Computed properties of InB3As2Sb2 (P-4m2)

This crystal was modelled from InGa3P2Sb2 (P-4m2; itself made from GaSb by substitution) by replacing Ga by B, then replacing P by As.

r2SCAN: meta-GGA DFT (our DFT code), gave the structure
HSE06: hybrid DFT (our DFT code), relaxed for itself
PBEsol: plane-wave DFT (our DFT code), relaxed for itself
r2SCAN+SOC: meta-GGA DFT (our DFT code), relaxed for itself

Computing times, on virtual CPUs of a shared AMD EPYC server
Method | k-points | One run
r2SCAN (our DFT code) | 11×11×4 | 88 s on 1 CPU
r2SCAN (VASP) | 11×11×4 | not given
PBEsol (our DFT code) | 11×11×4 | 55 s on 1 CPU
r2SCAN+SOC (our DFT code) | 11×11×4 | 80 s on 2 CPUs
MS0 (VASP) | 11×11×4 | not given
HSE06 (our DFT code) | 9×9×3 | 63 s on 4 CPUs
One run is the wall time to compute the 8-atom cell from scratch, at fixed geometry with those k-points, plus any analysis of its bands, orbitals and charges, which differs between methods.

The hardness isn't simulated, but is estimated as 0.151 times the shear modulus, by Teter's empirical rule. In tests on known covalent crystals, that was typically within 20% of the measured hardness, and at times 50% off. It leaves out the hardening of real samples by alloying, dopants and other defects. The density of states is a broadened average over interpolated bands, and can be 20% or more from the value at the Fermi level itself.

The crystal is tetragonal (P-4m2). Its primitive cell in POSCAR format:
InB3As2Sb2
1.0
-3.7386 0 0
0 -3.7386 0
0 0 11.0122
As B In Sb
2 3 1 2
Direct
0 0.5 0.3392
0.5 0 0.6608
0 0 0.7625
0.5 0.5 0
0 0 0.2375
0.5 0.5 0.5
0 0.5 0.8814
0.5 0 0.1186

Property | r2SCAN | HSE06 | PBEsol | r2SCAN+SOC
Band gap (eV) | 0.14 | 0.53 | 0.00 | 0.00
Formation energy (eV/atom) | 0.210 | 0.217 | 0.288 | 0.211
Volume per atom (Å³) | 19.24 | 19.04 | 18.93 | 19.23
Bulk modulus (GPa) | n/a | 97 | 93 | n/a
Vickers hardness estimate (GPa) | n/a | 10.6 | 9.0 | n/a
Density of states at E_F (states/eV per atom) | n/a | n/a | 0.05 | 0.02
Shear modulus (GPa) | n/a | 70 | 60 | n/a

The r2SCAN gap is so narrow that the bands may be crossed or inverted.

At 0 K, r2SCAN finds no imaginary vibration at the zone centre. In r2SCAN it is unstable against its elements.